Relaxed structures: YAu6Al

Films of YAu6Al with (010) faces were cut to different thicknesses. Each has the bulk's composition, and bare surfaces. Indices refer to the conventional cell of the ordered crystal (C2/m). The in-plane lattice was held at the bulk's, and all atoms relaxed.

The (010) surface of YAu6Al (C2/m), 4.3 Å film, relaxed in PBEsol:
16
Lattice="7.8578 0.0003 0 -3.7856 8.416 0 0 0 15.1509" pbc="T T F"
Au 0.733 1.846 6.321
Au 3.592 2.387 6.314
Au 0.48 6.029 6.314
Au 3.339 6.57 6.321
Au 5.964 0.844 6.389
Au -1.891 7.572 6.389
Y -1.893 4.208 6.705
Al 2.036 4.208 7.266
Al 3.929 0 7.884
Y 0 0 8.446
Au 2.373 1.821 8.836
Au 5.232 2.362 8.83
Au 0.001 3.364 8.762
Au 4.071 5.052 8.762
Au -1.16 6.054 8.83
Au 1.699 6.595 8.836

The (010) surface of YAu6Al (C2/m), 4.3 Å film, relaxed in r2SCAN:
16
Lattice="7.887 0.0123 0 -3.7868 8.4915 0 0 0 15.1509" pbc="T T F"
Au 0.684 1.886 6.237
Au 3.416 6.618 6.237
Au 5.926 0.885 6.328
Au 3.583 2.493 6.301
Au 0.517 6.011 6.301
Au -1.826 7.619 6.328
Y -1.893 4.246 6.791
Al 2.05 4.252 7.312
Al 3.943 0.006 7.838
Y 0 0 8.359
Au 0.067 3.373 8.822
Au 4.033 5.131 8.822
Au 2.411 1.765 8.85
Au 5.31 2.372 8.914
Au -1.209 6.132 8.914
Au 1.69 6.739 8.85

The (010) surface of YAu6Al (C2/m), 6.5 Å film, relaxed in PBEsol:
24
Lattice="7.8578 0.0003 0 -3.7856 8.416 0 0 0 17.3017" pbc="T T F"
Au 3.753 2.309 6.398
Y -1.893 4.208 6.412
Au 0.319 6.108 6.398
Au 0.255 1.996 6.497
Au 3.817 6.421 6.497
Au 5.7 0.252 6.618
Al 2.036 4.208 6.619
Au -1.628 8.164 6.618
Y 0 0 8.651
Al 3.929 0 8.651
Au 2.187 1.982 8.651
Au 5.732 2.264 8.651
Au 0.166 3.964 8.651
Au 3.906 4.452 8.651
Au -1.659 6.153 8.651
Au 1.885 6.434 8.651
Au 5.7 0.252 10.684
Al 2.036 4.208 10.682
Au -1.628 8.164 10.684
Au 0.255 1.996 10.805
Au 3.817 6.421 10.805
Au 3.753 2.309 10.903
Y -1.893 4.208 10.89
Au 0.319 6.108 10.903

The (010) surface of YAu6Al (C2/m), 6.5 Å film, relaxed in r2SCAN:
24
Lattice="7.887 0.0123 0 -3.7868 8.4915 0 0 0 17.3017" pbc="T T F"
Au 3.71 2.413 6.206
Au 0.39 6.091 6.206
Au 0.387 1.953 6.397
Y -1.893 4.246 6.42
Au 3.713 6.551 6.397
Au 5.751 0.408 6.585
Au -1.65 8.096 6.585
Al 2.05 4.252 6.679
Y 0 0 8.651
Al 3.943 0.006 8.651
Au 2.329 1.967 8.651
Au 5.487 2.353 8.651
Au 0.127 3.724 8.651
Au 3.973 4.78 8.651
Au -1.387 6.151 8.651
Au 1.771 6.537 8.651
Al 2.05 4.252 10.623
Au 5.751 0.408 10.717
Au -1.65 8.096 10.717
Au 0.387 1.953 10.905
Y -1.893 4.246 10.882
Au 3.713 6.551 10.905
Au 3.71 2.413 11.096
Au 0.39 6.091 11.096

The (010) surface of YAu6Al (C2/m), 8.6 Å film, relaxed in PBEsol:
32
Lattice="7.8578 0.0003 0 -3.7856 8.416 0 0 0 19.4526" pbc="T T F"
Au 6.077 0.819 6.289
Au 0.76 1.919 6.297
Au 3.312 6.498 6.297
Au -2.005 7.597 6.289
Au 3.735 2.353 6.376
Au 0.337 6.063 6.376
Y -1.893 4.208 6.545
Al 2.036 4.208 6.637
Al 3.929 0 7.628
Y 0 0 8.491
Au 0.252 3.928 8.618
Au 3.82 4.488 8.618
Au 2.278 1.734 8.665
Au 1.794 6.682 8.665
Au 5.709 2.236 8.768
Au -1.637 6.18 8.768
Au 0.256 1.972 10.684
Au 3.816 6.444 10.684
Au 5.713 0.28 10.835
Au 3.687 2.474 10.788
Au 0.385 5.942 10.788
Au -1.641 8.136 10.835
Y -1.893 4.208 10.961
Al 2.036 4.208 11.824
Al 3.929 0 12.816
Y 0 0 12.908
Au 2.23 1.855 13.076
Au 1.842 6.562 13.076
Au 5.205 2.29 13.156
Au -0.112 3.389 13.163
Au 4.185 5.027 13.163
Au -1.133 6.127 13.156

The (010) surface of YAu6Al (C2/m), 10.8 Å film, relaxed in PBEsol:
40
Lattice="7.8578 0.0003 0 -3.7856 8.416 0 0 0 21.6034" pbc="T T F"
Y -1.893 4.208 6.441
Au 5.86 0.267 6.5
Au 0.35 2.075 6.537
Au 3.735 2.245 6.536
Au 0.338 6.171 6.536
Au 3.722 6.341 6.537
Au -1.788 8.149 6.5
Al 2.036 4.208 6.552
Al 3.929 0 8.271
Y 0 0 8.624
Au 5.8 2.18 8.639
Au 0.242 4.047 8.644
Au 3.83 4.37 8.644
Au -1.727 6.236 8.639
Au 2.154 1.923 8.801
Au 1.918 6.493 8.801
Au 5.722 0.123 10.802
Au 0.099 2.067 10.802
Au 3.937 2.24 10.802
Y -1.893 4.208 10.802
Al 2.036 4.208 10.802
Au 0.136 6.176 10.802
Au 3.973 6.349 10.802
Au -1.65 8.294 10.802
Au 2.154 1.923 12.802
Au 1.918 6.493 12.802
Y 0 0 12.98
Au 5.8 2.18 12.964
Au 0.242 4.047 12.959
Au 3.83 4.37 12.959
Au -1.727 6.236 12.964
Al 3.929 0 13.333
Au 5.86 0.267 15.104
Au 0.35 2.075 15.067
Au 3.735 2.245 15.068
Al 2.036 4.208 15.051
Au 0.338 6.171 15.068
Au 3.722 6.341 15.067
Au -1.788 8.149 15.104
Y -1.893 4.208 15.162
